Relaxed structures: Sc7NiCl12

In Sc7NiCl12, one Sc atom in 14 (next to 6 Cl) was replaced by Ca or Zr. All runs used one cell of 40 atoms, in which the atoms and the lattice relaxed.

Sc7NiCl12 (R-3), spin-polarized, relaxed in r2SCAN:
{"group": "R-3", "cell": {"a": 13.258, "c": 9.091}, "sites": [["Cl", "18f", 0.0233, 0.4389, 0.6583], ["Cl", "18f", 0.0486, 0.8724, 0.3357], ["Ni", "3a", 0, 0, 0], ["Sc", "3b", 0, 0, 0.5], ["Sc", "18f", 0.0438, 0.8776, 0.8481]]}

Sc7NiCl12 (R-3), spin-polarized, relaxed in PBEsol:
{"group": "R-3", "cell": {"a": 13.098, "c": 8.941}, "sites": [["Cl", "18f", 0.023, 0.4379, 0.6595], ["Cl", "18f", 0.0486, 0.8719, 0.3378], ["Ni", "3a", 0, 0, 0], ["Sc", "3b", 0, 0, 0.5], ["Sc", "18f", 0.0449, 0.877, 0.8461]]}

Sc7NiCl12 (R-3), spin-polarized, relaxed in HSE06:
{"group": "R-3", "cell": {"a": 13.322, "c": 9.192}, "sites": [["Cl", "18f", 0.0237, 0.4408, 0.6558], ["Cl", "18f", 0.0482, 0.8737, 0.3315], ["Ni", "3a", 0, 0, 0], ["Sc", "3b", 0, 0, 0.5], ["Sc", "18f", 0.043, 0.8783, 0.8501]]}

Ca substituting for Sc (next to 6 Cl) in Sc7NiCl12 (R-3), 1 in 14, spin-polarized, relaxed in r2SCAN:
{"group": "R-3", "cell": {"a": 13.232, "c": 18.604}, "sites": [["Ca", "3a", 0, 0, 0], ["Cl", "18f", 0.021, 0.4384, 0.4196], ["Cl", "18f", 0.0233, 0.4387, 0.9231], ["Cl", "18f", 0.0476, 0.8724, 0.5821], ["Cl", "18f", 0.0491, 0.8716, 0.0917], ["Ni", "6c", 0, 0, 0.2529], ["Sc", "3b", 0, 0, 0.5], ["Sc", "18f", 0.0427, 0.8767, 0.3271], ["Sc", "18f", 0.044, 0.8765, 0.8212]]}

Ca substituting for Sc (next to 6 Cl) in Sc7NiCl12 (R-3), 1 in 14, spin-polarized, relaxed in PBEsol:
{"group": "R-3", "cell": {"a": 13.073, "c": 18.356}, "sites": [["Ca", "3a", 0, 0, 0], ["Cl", "18f", 0.0205, 0.4372, 0.4193], ["Cl", "18f", 0.0231, 0.4381, 0.9229], ["Cl", "18f", 0.0473, 0.8719, 0.5811], ["Cl", "18f", 0.0491, 0.8706, 0.0917], ["Ni", "6c", 0, 0, 0.2528], ["Sc", "3b", 0, 0, 0.5], ["Sc", "18f", 0.0434, 0.876, 0.328], ["Sc", "18f", 0.0448, 0.8758, 0.8219]]}

Ca substituting for Sc (next to 6 Cl) in Sc7NiCl12 (R-3), 1 in 14, spin-polarized, relaxed in HSE06:
{"group": "R-3", "cell": {"a": 13.294, "c": 18.809}, "sites": [["Ca", "3a", 0, 0, 0], ["Cl", "18f", 0.0214, 0.4401, 0.4209], ["Cl", "18f", 0.0235, 0.4402, 0.9243], ["Cl", "18f", 0.0474, 0.874, 0.5843], ["Cl", "18f", 0.0486, 0.8734, 0.0926], ["Ni", "6c", 0, 0, 0.2529], ["Sc", "3b", 0, 0, 0.5], ["Sc", "18f", 0.0422, 0.8775, 0.326], ["Sc", "18f", 0.0431, 0.8774, 0.8202]]}

Zr substituting for Sc (next to 6 Cl) in Sc7NiCl12 (R-3), 1 in 14, spin-polarized, relaxed in r2SCAN:
{"group": "R-3", "cell": {"a": 13.281, "c": 18.069}, "sites": [["Cl", "18f", 0.023, 0.4385, 0.9203], ["Cl", "18f", 0.0237, 0.4401, 0.4205], ["Cl", "18f", 0.0477, 0.8747, 0.5821], ["Cl", "18f", 0.0505, 0.8682, 0.0827], ["Ni", "6c", 0, 0, 0.2483], ["Sc", "3b", 0, 0, 0.5], ["Sc", "18f", 0.0441, 0.8785, 0.8298], ["Sc", "18f", 0.0444, 0.8772, 0.3234], ["Zr", "3a", 0, 0, 0]]}

Zr substituting for Sc (next to 6 Cl) in Sc7NiCl12 (R-3), 1 in 14, spin-polarized, relaxed in PBEsol:
{"group": "R-3", "cell": {"a": 13.169, "c": 17.555}, "sites": [["Cl", "18f", 0.0232, 0.4382, 0.9187], ["Cl", "18f", 0.0253, 0.441, 0.4202], ["Cl", "18f", 0.0481, 0.8743, 0.5815], ["Cl", "18f", 0.0516, 0.8654, 0.0799], ["Ni", "6c", 0, 0, 0.2472], ["Sc", "3b", 0, 0, 0.5], ["Sc", "18f", 0.045, 0.879, 0.8344], ["Sc", "18f", 0.046, 0.877, 0.3237], ["Zr", "3a", 0, 0, 0]]}
